Relaxed structures: H2MnO2

A uniaxial stress strained H2MnO2 along [100]. Positive strain is tensile. The atoms and the rest of the lattice relaxed, so that the only stress is the imposed one.

H2MnO2 (C2/m), -1% uniaxial strain along [100], spin-polarized, relaxed in rev-vdW-DF2 (VASP):
{"group": "C2/m", "cell": {"a": 5.665, "b": 3.329, "c": 4.638, "beta": 90.35}, "sites": [["H", "4i", 0.1673, 0.5, 0.4442], ["Mn", "2a", 0, 0, 0], ["O", "4i", 0.166, 0.5, 0.2329]]}

H2MnO2 (C2/m), +1% uniaxial strain along [100], spin-polarized, relaxed in rev-vdW-DF2 (VASP):
{"group": "C2/m", "cell": {"a": 5.779, "b": 3.305, "c": 4.614, "beta": 90.1}, "sites": [["H", "4i", 0.1657, 0.5, 0.4443], ["Mn", "2a", 0, 0, 0], ["O", "4i", 0.1668, 0.5, 0.2319]]}

H2MnO2 (C2/m), +2% uniaxial strain along [100], spin-polarized, relaxed in rev-vdW-DF2 (VASP):
{"group": "C2/m", "cell": {"a": 5.836, "b": 3.294, "c": 4.602, "beta": 90.02}, "sites": [["H", "4i", 0.1651, 0.5, 0.4443], ["Mn", "2a", 0, 0, 0], ["O", "4i", 0.1671, 0.5, 0.2314]]}

H2MnO2 (C2/m), +2% uniaxial strain along [100], other dimensions held, spin-polarized, relaxed in rev-vdW-DF2 (VASP):
{"group": "C2/m", "cell": {"a": 5.836, "b": 3.316, "c": 4.627, "beta": 90.22}, "sites": [["H", "4i", 0.1658, 0.5, 0.4414], ["Mn", "2a", 0, 0, 0], ["O", "4i", 0.1672, 0.5, 0.2296]]}
